Relaxed structures: PdCd3

In PdCd3, one Pd atom in 8 was replaced by Fe, Co or Pt. All runs used one cell of 32 atoms, in which the atoms and the lattice relaxed.

Fe substituting for Pd in PdCd3 (Pm-3m), 1 in 8, spin-polarized, relaxed in PBEsol:
{"group": "Pm-3m", "cell": {"a": 8.312}, "sites": [["Cd", "12i", 0, 0.249, 0.249], ["Cd", "12j", 0.2499, 0.2499, 0.5], ["Fe", "1a", 0, 0, 0], ["Pd", "1b", 0.5, 0.5, 0.5], ["Pd", "3c", 0, 0.5, 0.5], ["Pd", "3d", 0, 0, 0.5]]}

Co substituting for Pd in PdCd3 (Pm-3m), 1 in 8, spin-polarized, relaxed in PBEsol:
{"group": "Pm-3m", "cell": {"a": 8.301}, "sites": [["Cd", "12i", 0, 0.2472, 0.2472], ["Cd", "12j", 0.2495, 0.2495, 0.5], ["Co", "1a", 0, 0, 0], ["Pd", "1b", 0.5, 0.5, 0.5], ["Pd", "3c", 0, 0.5, 0.5], ["Pd", "3d", 0, 0, 0.5]]}

Pt substituting for Pd in PdCd3 (Pm-3m), 1 in 8, relaxed in PBEsol:
{"group": "Pm-3m", "cell": {"a": 8.319}, "sites": [["Cd", "12i", 0, 0.2499, 0.2499], ["Cd", "12j", 0.2499, 0.2499, 0.5], ["Pd", "1b", 0.5, 0.5, 0.5], ["Pd", "3c", 0, 0.5, 0.5], ["Pd", "3d", 0, 0, 0.5], ["Pt", "1a", 0, 0, 0]]}
